Computed properties of Ca2Bi3 (C2/m)

The starting structure is a calculated one from the Alexandria database (agm002140819).

Method
Our DFT code relaxed the cell in r2SCAN, with our DFT code's soft PAW datasets, plane waves to 500 eV, Gaussian smearing of 0.1 eV. That geometry also served for the hybrid HSE06 (our DFT code). A copy was also relaxed with PBEsol (our DFT code) and the machine-learned potential PET-OMat-S.

Computing times, on virtual CPUs of a shared AMD EPYC server
Method | k-points | One run
r2SCAN (our DFT code) | 7×7×10 | 88 s on 1 CPU
r2SCAN (VASP) | 7×7×10 | not given
PBEsol (our DFT code) | 7×7×10 | 56 s on 1 CPU
SCAN+rVV10 (VASP) | 7×7×10 | not given
r2SCAN+SOC (our DFT code) | 7×7×10 | 1.7 min on 4 CPUs
HSE06 (our DFT code) | 7×7×10 | 2 min on 8 CPUs
PET-OMat-S | n/a | under 1 s on 1 CPU
One run is the wall time to compute the 5-atom cell from scratch, at fixed geometry with those k-points, plus any analysis of its bands, orbitals and charges, which differs between methods.

The relaxed crystal lies within 0.1 Å of the higher symmetry Immm. In a test of crystals so near a higher symmetry, about one in twenty had stopped over 1 meV per atom short of its minimum. HSE06 tends to make a metal's bands too wide and its moments too large, so a GGA is often nearer to measurement. The density of states is a broadened average over interpolated bands, and can be 20% or more from the value at the Fermi level itself.

Structure
Monoclinic, C2/m (No. 12), with a = 9.148 Å, b = 9.169 Å, c = 4.364 Å, β = 117.8°
Ca 4g (0, 0.274, 0)
Bi 2c (0, 0, 1/2), 4i (0.300, 0, 0.293)

Properties
Property | Method and value
Formation energy (eV/atom) | r2SCAN gives −0.721, PBEsol gives −0.656, PET-OMat-S gives −0.596
Volume per atom (Å³) | r2SCAN gives 32.38, PBEsol gives 31.32, PET-OMat-S gives 33.08
Bulk modulus (GPa) | PBEsol gives 42, PET-OMat-S gives 38
Density of states at E_F (states/eV per atom) | r2SCAN gives 0.44, HSE06 gives 0.37, PBEsol gives 0.47
Shear modulus (GPa) | PBEsol gives 13, PET-OMat-S gives 15
Debye temperature from elasticity (K) | PBEsol gives 138, PET-OMat-S gives 153
Highest phonon at Γ (cm⁻¹) | PBEsol gives 176, PET-OMat-S gives 163

It has no band gap in r2SCAN, and the states at the Fermi level are mainly Bi p. It has none in HSE06 either.

Stability
At 0 K, PBEsol finds no imaginary vibration at the zone centre.